Ba3LiMg4 (P4/mmm)

Ba3LiMg4 was modelled from Ba3SrMg4 (P4/mmm) by replacing Sr by Li.

r2SCAN: meta-GGA DFT (VASP), gave the structure
HSE06: hybrid DFT (VASP), at the r2SCAN geometry
PBEsol: plane-wave DFT (VASP), relaxed for itself
PET-MAD-S 1.6: machine-learned potential, relaxed for itself

Computing times, on virtual CPUs of a shared Intel Xeon server
Method | k-points | One run
r2SCAN (VASP) | 8×8×2 | not given
r2SCAN (GPAW) | 8×8×2 | 2.5 min on 8 CPUs
PBEsol (VASP) | 8×8×2 | not given
r2SCAN+D3(BJ) (VASP) | 8×8×2 | not given
HSE06 (VASP) | 8×8×2 | not given
HSE12s (VASP) | 8×8×2 | not given
PET-MAD-S 1.6 | n/a | under 1 s on 1 CPU
One run is the wall time to compute the 8-atom cell from scratch, at fixed geometry with those k-points, plus any analysis of its bands, orbitals and charges, which differs between methods. HSE06 (VASP) takes its exact exchange from every second k-point along each axis.

HSE06 tends to make a metal's bands too wide and its moments too large, so a GGA is often nearer to measurement. The density of states is a broadened average over interpolated bands, and can be 20% or more from the value at the Fermi level itself.

The crystal is tetragonal (P4/mmm). Its primitive cell in extended XYZ format, in Å:
8
Lattice="0 2.8754 -2.8754 0 2.8754 2.8754 17.6898 0 0" pbc="T T T"
Mg 2.374 2.875 0
Mg 15.316 2.875 0
Mg 7.283 2.875 0
Mg 10.407 2.875 0
Li 8.845 0 0
Ba 0 0 0
Ba 4.78 0 0
Ba 12.91 0 0

Property | r2SCAN | HSE06 | PBEsol | PET-MAD-S 1.6
Formation energy (eV/atom) | 0.004 | n/a | −0.019 | −0.017
Volume per atom (Å³) | 36.56 | n/a | 34.56 | 36.31
Bulk modulus (GPa) | n/a | n/a | n/a | 15
Density of states at E_F (states/eV per atom) | 0.86 | 0.66 | 0.89 | n/a

It has no band gap in r2SCAN, and the states at the Fermi level are mainly Ba d and Mg p. It has none in HSE06 or HSE12s either.

At 0 K, PET-MAD-S 1.6 finds it unstable, with imaginary vibration in a supercell of 32 atoms (down to 27i cm⁻¹).